Relaxed structures: Ti3Ru

Films of Ti3Ru were cut with (010) or (100) faces. Each has the bulk's composition, and bare surfaces. Indices refer to the conventional cell of the ordered crystal (Immm). On the cubic axes of the simpler crystal in which Ti and Ru aren't told apart, (010) is of the type {110} and (100) is of the type {100}. The in-plane lattice was held at the bulk's, and all atoms relaxed.

The (010) surface of Ti3Ru (Immm), 13.3 Å film, relaxed in r2SCAN:
24
Lattice="9.0224 0 0 0 3.0995 0 0 0 24.1125" pbc="T T F"
Ti 1.961 0 6.422
Ti 7.061 0 6.422
Ti 4.511 1.55 6.627
Ru 0 1.55 6.7
Ti 2.397 1.55 8.647
Ti 6.626 1.55 8.647
Ru 4.511 0 8.693
Ti 0 0 8.771
Ti 2.058 0 10.942
Ti 6.964 0 10.942
Ti 4.511 1.55 10.905
Ru 0 1.55 10.987
Ru 4.511 0 13.125
Ti 0 0 13.208
Ti 2.453 1.55 13.17
Ti 6.569 1.55 13.17
Ti 4.511 1.55 15.341
Ru 0 1.55 15.419
Ti 2.114 0 15.465
Ti 6.908 0 15.465
Ru 4.511 0 17.413
Ti 0 0 17.486
Ti 2.55 1.55 17.69
Ti 6.472 1.55 17.69

The (010) surface of Ti3Ru (Immm), 13.3 Å film, relaxed in PBEsol:
24
Lattice="8.9343 0 0 0 3.064 0 0 0 24.1125" pbc="T T F"
Ti 1.977 0 6.477
Ti 6.957 0 6.477
Ti 4.467 1.532 6.648
Ru 0 1.532 6.747
Ru 4.467 0 8.713
Ti 2.36 1.532 8.679
Ti 6.575 1.532 8.679
Ti 0 0 8.799
Ti 4.467 1.532 10.915
Ti 2.061 0 10.95
Ti 6.874 0 10.95
Ru 0 1.532 10.998
Ru 4.467 0 13.115
Ti 0 0 13.198
Ti 2.407 1.532 13.162
Ti 6.528 1.532 13.162
Ti 4.467 1.532 15.314
Ti 2.108 0 15.433
Ti 6.827 0 15.433
Ru 0 1.532 15.4
Ru 4.467 0 17.366
Ti 0 0 17.465
Ti 2.49 1.532 17.635
Ti 6.444 1.532 17.635

The (100) surface of Ti3Ru (Immm), 9.2 Å film, relaxed in r2SCAN:
24
Lattice="9.0224 0 0 0 4.4839 0 0 0 20.6596" pbc="T T F"
Ti 2.372 0 6.53
Ti 6.651 0 6.53
Ti 4.511 2.242 6.599
Ru 0 2.242 6.755
Ru 4.511 0 7.91
Ti 0 0 8.031
Ti 2.069 2.242 7.989
Ti 6.953 2.242 7.989
Ti 2.438 0 9.549
Ti 6.585 0 9.549
Ru 0 2.242 9.64
Ti 4.511 2.242 9.565
Ru 4.511 0 11.02
Ti 0 0 11.095
Ti 2.073 2.242 11.11
Ti 6.949 2.242 11.11
Ti 4.511 2.242 12.629
Ti 2.442 0 12.671
Ti 6.58 0 12.671
Ru 0 2.242 12.749
Ru 4.511 0 13.904
Ti 0 0 14.061
Ti 2.139 2.242 14.13
Ti 6.883 2.242 14.13

The (100) surface of Ti3Ru (Immm), 9.2 Å film, relaxed in PBEsol:
24
Lattice="8.9343 0 0 0 4.4465 0 0 0 20.6596" pbc="T T F"
Ti 2.333 0 6.563
Ti 6.601 0 6.563
Ti 4.467 2.223 6.611
Ru 0 2.223 6.795
Ru 4.467 0 7.94
Ti 2.084 2.223 8.009
Ti 6.851 2.223 8.009
Ti 0 0 8.065
Ti 2.398 0 9.551
Ti 6.537 0 9.551
Ru 0 2.223 9.644
Ti 4.467 2.223 9.557
Ru 4.467 0 11.016
Ti 0 0 11.103
Ti 2.07 2.223 11.109
Ti 6.865 2.223 11.109
Ti 4.467 2.223 12.595
Ti 2.383 0 12.65
Ti 6.551 0 12.65
Ru 0 2.223 12.719
Ru 4.467 0 13.865
Ti 0 0 14.048
Ti 2.134 2.223 14.096
Ti 6.801 2.223 14.096
